Relaxed structures: SnIn2Se2Te2

In SnIn2Se2Te2, every Sn atom was replaced by Ge or Pb. Each began in the structure of SnIn2Se2Te2, and the atoms and the lattice relaxed within its symmetry.

SnIn2Se2Te2 (I-4m2), unstable to distortion according to a learned potential, relaxed in vdW-DF-cx (SIESTA):
{"group": "I-4m2", "cell": {"a": 6.096, "c": 11.097}, "sites": [["In", "2b", 0, 0, 0.5], ["In", "2d", 0, 0.5, 0.75], ["Se", "4e", 0, 0, 0.2532], ["Sn", "2a", 0, 0, 0], ["Te", "4f", 0, 0.5, 0.0153]]}

PbIn2Se2Te2 (I-4m2), unstable to distortion according to a learned potential, relaxed in r2SCAN (VASP):
{"group": "I-4m2", "cell": {"a": 6.289, "c": 11.062}, "sites": [["In", "2b", 0, 0, 0.5], ["In", "2d", 0, 0.5, 0.75], ["Pb", "2a", 0, 0, 0], ["Se", "4e", 0, 0, 0.2654], ["Te", "4f", 0, 0.5, 0.0006]]}

PbIn2Se2Te2 (I-4m2), unstable to distortion according to a learned potential, relaxed in PBEsol (VASP):
{"group": "I-4m2", "cell": {"a": 6.145, "c": 11.027}, "sites": [["In", "2b", 0, 0, 0.5], ["In", "2d", 0, 0.5, 0.75], ["Pb", "2a", 0, 0, 0], ["Se", "4e", 0, 0, 0.261], ["Te", "4f", 0, 0.5, 0.0062]]}

PbIn2Se2Te2 (I-4m2), unstable to distortion according to a learned potential, relaxed in vdW-DF-cx (SIESTA):
{"group": "I-4m2", "cell": {"a": 6.218, "c": 11.196}, "sites": [["In", "2b", 0, 0, 0.5], ["In", "2d", 0, 0.5, 0.75], ["Pb", "2a", 0, 0, 0], ["Se", "4e", 0, 0, 0.261], ["Te", "4f", 0, 0.5, 0.0078]]}
